Relaxed structures: ScGe3BiTe6

Hydrostatic pressure was applied to ScGe3BiTe6. The atoms and the lattice relaxed at each pressure.

ScGe3BiTe6 (R3m), relaxed in rev-vdW-DF2 (VASP):
{"group": "R3m", "cell": {"a": 4.188, "c": 64.32}, "sites": [["Bi", "3a", 0, 0, 0.7278], ["Ge", "3a", 0, 0, 0.2696], ["Ge", "3a", 0, 0, 0.457], ["Ge", "3a", 0, 0, 0.5454], ["Sc", "3a", 0, 0, 0.9979], ["Te", "3a", 0, 0, 0.0894], ["Te", "3a", 0, 0, 0.1896], ["Te", "3a", 0, 0, 0.3586], ["Te", "3a", 0, 0, 0.6398], ["Te", "3a", 0, 0, 0.8126], ["Te", "3a", 0, 0, 0.9133]]}

ScGe3BiTe6 (R3m), relaxed in LDA (SIESTA):
{"group": "R3m", "cell": {"a": 4.148, "c": 62.658}, "sites": [["Bi", "3a", 0, 0, 0.7279], ["Ge", "3a", 0, 0, 0.2698], ["Ge", "3a", 0, 0, 0.4572], ["Ge", "3a", 0, 0, 0.5457], ["Sc", "3a", 0, 0, 0.9975], ["Te", "3a", 0, 0, 0.0903], ["Te", "3a", 0, 0, 0.1892], ["Te", "3a", 0, 0, 0.3583], ["Te", "3a", 0, 0, 0.6389], ["Te", "3a", 0, 0, 0.8133], ["Te", "3a", 0, 0, 0.9128]]}

ScGe3BiTe6 (R3m), at 2 GPa, relaxed in r2SCAN+rVV10 (VASP):
{"group": "R3m", "cell": {"a": 4.124, "c": 62.933}, "sites": [["Bi", "3a", 0, 0, 0.7283], ["Ge", "3a", 0, 0, 0.2693], ["Ge", "3a", 0, 0, 0.4571], ["Ge", "3a", 0, 0, 0.5458], ["Sc", "3a", 0, 0, 0.9975], ["Te", "3a", 0, 0, 0.0904], ["Te", "3a", 0, 0, 0.1898], ["Te", "3a", 0, 0, 0.3587], ["Te", "3a", 0, 0, 0.6386], ["Te", "3a", 0, 0, 0.8127], ["Te", "3a", 0, 0, 0.9128]]}

ScGe3BiTe6 (R3m), at 2 GPa, relaxed in rev-vdW-DF2 (VASP):
{"group": "R3m", "cell": {"a": 4.135, "c": 62.621}, "sites": [["Bi", "3a", 0, 0, 0.7283], ["Ge", "3a", 0, 0, 0.2696], ["Ge", "3a", 0, 0, 0.4575], ["Ge", "3a", 0, 0, 0.5455], ["Sc", "3a", 0, 0, 0.9974], ["Te", "3a", 0, 0, 0.0909], ["Te", "3a", 0, 0, 0.1889], ["Te", "3a", 0, 0, 0.3584], ["Te", "3a", 0, 0, 0.6383], ["Te", "3a", 0, 0, 0.8137], ["Te", "3a", 0, 0, 0.9124]]}

ScGe3BiTe6 (R3m), at 2 GPa, relaxed in LDA (SIESTA):
{"group": "R3m", "cell": {"a": 4.1, "c": 61.54}, "sites": [["Bi", "3a", 0, 0, 0.2718], ["Ge", "3a", 0, 0, 0.4542], ["Ge", "3a", 0, 0, 0.5424], ["Ge", "3a", 0, 0, 0.7302], ["Sc", "3a", 0, 0, 0.0028], ["Te", "3a", 0, 0, 0.0877], ["Te", "3a", 0, 0, 0.1859], ["Te", "3a", 0, 0, 0.3621], ["Te", "3a", 0, 0, 0.6418], ["Te", "3a", 0, 0, 0.8112], ["Te", "3a", 0, 0, 0.9088]]}

ScGe3BiTe6 (R3m), at 4 GPa, relaxed in r2SCAN+rVV10 (VASP):
{"group": "R3m", "cell": {"a": 4.081, "c": 61.746}, "sites": [["Bi", "3a", 0, 0, 0.2713], ["Ge", "3a", 0, 0, 0.4542], ["Ge", "3a", 0, 0, 0.5425], ["Ge", "3a", 0, 0, 0.7307], ["Sc", "3a", 0, 0, 0.0029], ["Te", "3a", 0, 0, 0.0878], ["Te", "3a", 0, 0, 0.1864], ["Te", "3a", 0, 0, 0.3625], ["Te", "3a", 0, 0, 0.6414], ["Te", "3a", 0, 0, 0.8107], ["Te", "3a", 0, 0, 0.9085]]}

ScGe3BiTe6 (R3m), at 4 GPa, relaxed in rev-vdW-DF2 (VASP):
{"group": "R3m", "cell": {"a": 4.087, "c": 61.625}, "sites": [["Bi", "3a", 0, 0, 0.7285], ["Ge", "3a", 0, 0, 0.2696], ["Ge", "3a", 0, 0, 0.4578], ["Ge", "3a", 0, 0, 0.5457], ["Sc", "3a", 0, 0, 0.9971], ["Te", "3a", 0, 0, 0.0917], ["Te", "3a", 0, 0, 0.1886], ["Te", "3a", 0, 0, 0.3583], ["Te", "3a", 0, 0, 0.6373], ["Te", "3a", 0, 0, 0.8144], ["Te", "3a", 0, 0, 0.9119]]}

ScGe3BiTe6 (R3m), at 4 GPa, relaxed in LDA (SIESTA):
{"group": "R3m", "cell": {"a": 4.057, "c": 60.769}, "sites": [["Bi", "3a", 0, 0, 0.7283], ["Ge", "3a", 0, 0, 0.2698], ["Ge", "3a", 0, 0, 0.4577], ["Ge", "3a", 0, 0, 0.5459], ["Sc", "3a", 0, 0, 0.997], ["Te", "3a", 0, 0, 0.0919], ["Te", "3a", 0, 0, 0.1885], ["Te", "3a", 0, 0, 0.3581], ["Te", "3a", 0, 0, 0.6372], ["Te", "3a", 0, 0, 0.8147], ["Te", "3a", 0, 0, 0.9119]]}

ScGe3BiTe6 (R3m), at 6 GPa, relaxed in r2SCAN+rVV10 (VASP):
{"group": "R3m", "cell": {"a": 4.041, "c": 60.929}, "sites": [["Bi", "3a", 0, 0, 0.2711], ["Ge", "3a", 0, 0, 0.4541], ["Ge", "3a", 0, 0, 0.5422], ["Ge", "3a", 0, 0, 0.7307], ["Sc", "3a", 0, 0, 0.0031], ["Te", "3a", 0, 0, 0.0883], ["Te", "3a", 0, 0, 0.1858], ["Te", "3a", 0, 0, 0.3633], ["Te", "3a", 0, 0, 0.6415], ["Te", "3a", 0, 0, 0.811], ["Te", "3a", 0, 0, 0.9078]]}

ScGe3BiTe6 (R3m), at 6 GPa, relaxed in rev-vdW-DF2 (VASP):
{"group": "R3m", "cell": {"a": 4.045, "c": 60.915}, "sites": [["Bi", "3a", 0, 0, 0.2713], ["Ge", "3a", 0, 0, 0.4542], ["Ge", "3a", 0, 0, 0.5421], ["Ge", "3a", 0, 0, 0.7304], ["Sc", "3a", 0, 0, 0.0031], ["Te", "3a", 0, 0, 0.0884], ["Te", "3a", 0, 0, 0.1852], ["Te", "3a", 0, 0, 0.3633], ["Te", "3a", 0, 0, 0.6417], ["Te", "3a", 0, 0, 0.8116], ["Te", "3a", 0, 0, 0.9077]]}

ScGe3BiTe6 (R3m), at 6 GPa, relaxed in LDA (SIESTA):
{"group": "R3m", "cell": {"a": 4.018, "c": 60.2}, "sites": [["Bi", "3a", 0, 0, 0.7284], ["Ge", "3a", 0, 0, 0.2699], ["Ge", "3a", 0, 0, 0.4578], ["Ge", "3a", 0, 0, 0.5461], ["Sc", "3a", 0, 0, 0.9969], ["Te", "3a", 0, 0, 0.0924], ["Te", "3a", 0, 0, 0.1883], ["Te", "3a", 0, 0, 0.3581], ["Te", "3a", 0, 0, 0.6367], ["Te", "3a", 0, 0, 0.815], ["Te", "3a", 0, 0, 0.9116]]}
